Relaxed structures: Ti4TaW3C4

Biaxial strain was applied to Ti4TaW3C4 in the (001) plane. Positive strain is tensile. Indices refer to the conventional cell of the ordered crystal (Cm). On the tetragonal axes of the simpler crystal in which Ta and W aren't told apart, (001) is of the type {101}. The atoms and the rest of the lattice relaxed, so that the only stress is the imposed one.

Ti4TaW3C4 (Cm), relaxed in PBEsol (VASP):
{"group": "Cm", "cell": {"a": 10.482, "b": 5.878, "c": 5.93, "beta": 124.33}, "sites": [["C", "2a", 0.3722, 0.5, 0.6228], ["C", "2a", 0.3745, 0.5, 0.1242], ["C", "4b", 0.1246, 0.2524, 0.1268], ["Ta", "2a", 0.1218, 0, 0.8585], ["Ti", "2a", 0.1299, 0.5, 0.3813], ["Ti", "2a", 0.131, 0.5, 0.8869], ["Ti", "4b", 0.3814, 0.2523, 0.8791], ["W", "2a", 0.1193, 0, 0.3733], ["W", "4b", 0.3697, 0.2402, 0.3706]]}

Ti4TaW3C4 (Cm), +1% biaxial strain in the (001) plane, relaxed in r2SCAN (VASP):
{"group": "Cm", "cell": {"a": 10.517, "b": 5.958, "c": 5.931, "beta": 123.36}, "sites": [["C", "2a", 0.125, 0, 0.3761], ["C", "2a", 0.1275, 0, 0.8762], ["C", "4b", 0.3754, 0.2477, 0.878], ["Ta", "2a", 0.3803, 0.5, 0.6172], ["Ti", "2a", 0.3672, 0, 0.1167], ["Ti", "2a", 0.3684, 0, 0.6236], ["Ti", "4b", 0.1182, 0.247, 0.1161], ["W", "2a", 0.3815, 0.5, 0.1384], ["W", "4b", 0.1315, 0.2637, 0.6317]]}

Ti4TaW3C4 (Cm), +1% biaxial strain in the (001) plane, relaxed in PBEsol (VASP):
{"group": "Cm", "cell": {"a": 10.419, "b": 5.938, "c": 5.906, "beta": 123.54}, "sites": [["C", "2a", 0.1253, 0, 0.3754], ["C", "2a", 0.1275, 0, 0.8771], ["C", "4b", 0.3755, 0.2474, 0.8782], ["Ta", "2a", 0.3786, 0.5, 0.6166], ["Ti", "2a", 0.369, 0, 0.1196], ["Ti", "2a", 0.3698, 0, 0.6249], ["Ti", "4b", 0.1186, 0.2469, 0.1166], ["W", "2a", 0.3803, 0.5, 0.1345], ["W", "4b", 0.1307, 0.2587, 0.6312]]}

Ti4TaW3C4 (Cm), +2% biaxial strain in the (001) plane, relaxed in r2SCAN (VASP):
{"group": "Cm", "cell": {"a": 10.437, "b": 6.017, "c": 5.919, "beta": 122.47}, "sites": [["C", "2a", 0.1249, 0, 0.3763], ["C", "2a", 0.1273, 0, 0.8752], ["C", "4b", 0.3754, 0.2475, 0.8785], ["Ta", "2a", 0.3804, 0.5, 0.6192], ["Ti", "2a", 0.3663, 0, 0.1144], ["Ti", "2a", 0.3695, 0, 0.6239], ["Ti", "4b", 0.1181, 0.246, 0.1166], ["W", "2a", 0.3811, 0.5, 0.138], ["W", "4b", 0.1318, 0.262, 0.6314]]}

Ti4TaW3C4 (Cm), +2% biaxial strain in the (001) plane, relaxed in PBEsol (VASP):
{"group": "Cm", "cell": {"a": 10.336, "b": 5.997, "c": 5.894, "beta": 122.66}, "sites": [["C", "2a", 0.3727, 0.5, 0.1239], ["C", "2a", 0.3748, 0.5, 0.6244], ["C", "4b", 0.1245, 0.2527, 0.1214], ["Ta", "2a", 0.1214, 0, 0.3817], ["Ti", "2a", 0.1291, 0.5, 0.3745], ["Ti", "2a", 0.1318, 0.5, 0.8824], ["Ti", "4b", 0.3814, 0.2539, 0.883], ["W", "2a", 0.1201, 0, 0.8661], ["W", "4b", 0.369, 0.243, 0.3691]]}

Ti4TaW3C4 (Cm), +3% biaxial strain in the (001) plane, relaxed in r2SCAN (VASP):
{"group": "Cm", "cell": {"a": 10.355, "b": 6.076, "c": 5.922, "beta": 121.68}, "sites": [["C", "2a", 0.373, 0.5, 0.1254], ["C", "2a", 0.3751, 0.5, 0.6239], ["C", "4b", 0.1247, 0.2525, 0.1209], ["Ta", "2a", 0.1202, 0, 0.3789], ["Ti", "2a", 0.1285, 0.5, 0.375], ["Ti", "2a", 0.1341, 0.5, 0.8874], ["Ti", "4b", 0.3819, 0.2551, 0.883], ["W", "2a", 0.1198, 0, 0.8633], ["W", "4b", 0.3681, 0.2417, 0.3691]]}

Ti4TaW3C4 (Cm), +3% biaxial strain in the (001) plane, relaxed in PBEsol (VASP):
{"group": "Cm", "cell": {"a": 10.256, "b": 6.055, "c": 5.893, "beta": 121.84}, "sites": [["C", "2a", 0.373, 0.5, 0.1247], ["C", "2a", 0.3748, 0.5, 0.6244], ["C", "4b", 0.1246, 0.2525, 0.1209], ["Ta", "2a", 0.1218, 0, 0.3802], ["Ti", "2a", 0.1277, 0.5, 0.3735], ["Ti", "2a", 0.1324, 0.5, 0.8845], ["Ti", "4b", 0.3815, 0.2549, 0.8825], ["W", "2a", 0.1206, 0, 0.867], ["W", "4b", 0.3688, 0.2453, 0.3694]]}

Ti4TaW3C4 (Cm), +3% biaxial strain in the (001) plane, other dimensions held, relaxed in r2SCAN (VASP):
{"group": "Cm", "cell": {"a": 10.634, "b": 6.076, "c": 6.016, "beta": 122.94}, "sites": [["C", "2a", 0.1245, 0, 0.3768], ["C", "2a", 0.1272, 0, 0.8746], ["C", "4b", 0.3749, 0.2487, 0.8779], ["Ta", "2a", 0.3813, 0.5, 0.621], ["Ti", "2a", 0.366, 0, 0.1119], ["Ti", "2a", 0.3688, 0, 0.6261], ["Ti", "4b", 0.1173, 0.244, 0.1156], ["W", "2a", 0.3822, 0.5, 0.1368], ["W", "4b", 0.1329, 0.2594, 0.6329]]}

Ti4TaW3C4 (Cm), +3% biaxial strain in the (001) plane, other dimensions held, relaxed in PBEsol (VASP):
{"group": "Cm", "cell": {"a": 10.543, "b": 6.055, "c": 5.986, "beta": 123.12}, "sites": [["C", "2a", 0.1248, 0, 0.3762], ["C", "2a", 0.1271, 0, 0.8754], ["C", "4b", 0.3751, 0.2485, 0.8781], ["Ta", "2a", 0.3796, 0.5, 0.6203], ["Ti", "2a", 0.3677, 0, 0.115], ["Ti", "2a", 0.3698, 0, 0.6273], ["Ti", "4b", 0.1176, 0.244, 0.1159], ["W", "2a", 0.3812, 0.5, 0.1327], ["W", "4b", 0.1323, 0.2544, 0.6326]]}
